Relaxed structures: NbB2

In NbB2, every B atom was replaced by C, P or Ga. Each began in the structure of NbB2, and the atoms and the lattice relaxed within its symmetry.

NbB2 (P6/mmm), relaxed in optB86b-vdW (VASP):
{"group": "P6/mmm", "cell": {"a": 3.104, "c": 3.32}, "sites": [["B", "2d", "1/3", "2/3", 0.5], ["Nb", "1a", 0, 0, 0]]}

NbC2 (P6/mmm), unstable to distortion according to a learned potential, relaxed in PBEsol (Quantum ESPRESSO):
{"group": "P6/mmm", "cell": {"a": 3.134, "c": 3.097}, "sites": [["C", "2d", "1/3", "2/3", 0.5], ["Nb", "1a", 0, 0, 0]]}

NbP2 (P6/mmm), unstable to distortion according to a learned potential, relaxed in PBEsol (Quantum ESPRESSO):
{"group": "P6/mmm", "cell": {"a": 4.139, "c": 2.898}, "sites": [["Nb", "1a", 0, 0, 0], ["P", "2d", "1/3", "2/3", 0.5]]}

NbGa2 (P6/mmm), unstable to distortion according to a learned potential, relaxed in optB86b-vdW (VASP):
{"group": "P6/mmm", "cell": {"a": 4.457, "c": 2.779}, "sites": [["Ga", "2d", "1/3", "2/3", 0.5], ["Nb", "1a", 0, 0, 0]]}

NbGa2 (P6/mmm), unstable to distortion according to a learned potential, relaxed in LDA (SIESTA):
{"group": "P6/mmm", "cell": {"a": 4.404, "c": 2.749}, "sites": [["Ga", "2d", "1/3", "2/3", 0.5], ["Nb", "1a", 0, 0, 0]]}
